Crystal record: YAl3Si2O10 (Pnn2)

This crystal was derived from Al2SiO5 (Pnnm) by replacing 25% of the Al by Ga in an ordered pattern, then replacing Ga by Y.

Method
r2SCAN: meta-GGA DFT (our DFT code), gave the structure
HSE06: hybrid DFT (our DFT code), at the r2SCAN geometry
PBEsol: plane-wave DFT (our DFT code), relaxed for itself

Computing times, on virtual CPUs of a shared Intel Xeon server
Method | k-points | One run
r2SCAN (our DFT code) | 3×3×4 | 3 min on 2 CPUs
PBEsol (our DFT code) | 3×3×4 | 2.6 min on 2 CPUs
r2SCAN+rVV10 (our DFT code) | 3×3×4 | 2.7 min on 1 CPU
r2SCAN0 (VASP) | 2×2×2 | not given
HSE06 (our DFT code) | 2×2×2 | 5.4 min on 1 CPU
One run is the wall time to compute the 32-atom cell from scratch, at fixed geometry with those k-points, plus any analysis of its bands, orbitals and charges, which differs between methods.

A machine-learned potential finds that this structure, once disturbed, distorts and gains at least 23 meV per atom.

Structure
{"space_group": "Pnn2 (No. 34)", "abc_angstrom": [8.02, 8.079, 5.954], "angles": [90, 90, 90], "sites": [["O", "4c", 0.0706, 0.1475, 0.9615], ["O", "4c", 0.1082, 0.5988, 0.0069], ["O", "4c", 0.0775, 0.139, 0.5343], ["O", "4c", 0.7531, 0.1357, 0.2318], ["O", "4c", 0.247, 0.3484, 0.2658], ["Y", "2a", 0, 0, 0.2401], ["Al", "2a", 0, 0, 0.7551], ["Al", "4c", 0.6241, 0.1378, 0.4958], ["Si", "4c", 0.2474, 0.2463, 0.5063]]}

Properties
Band gap (eV): r2SCAN gives 5.33, HSE06 gives 6.42, PBEsol gives 4.58
Formation energy (eV/atom): r2SCAN gives −3.189, PBEsol gives −3.002
Volume per atom (Å³): r2SCAN gives 12.06, PBEsol gives 12.08
Harmonic-mean electron mass (m_e): r2SCAN gives 0.455

In r2SCAN the gap is nearly direct; the valence edge is mainly O p.

Stability
At 0 K, r2SCAN finds it unstable, with imaginary vibration at the zone centre (down to 190i cm⁻¹).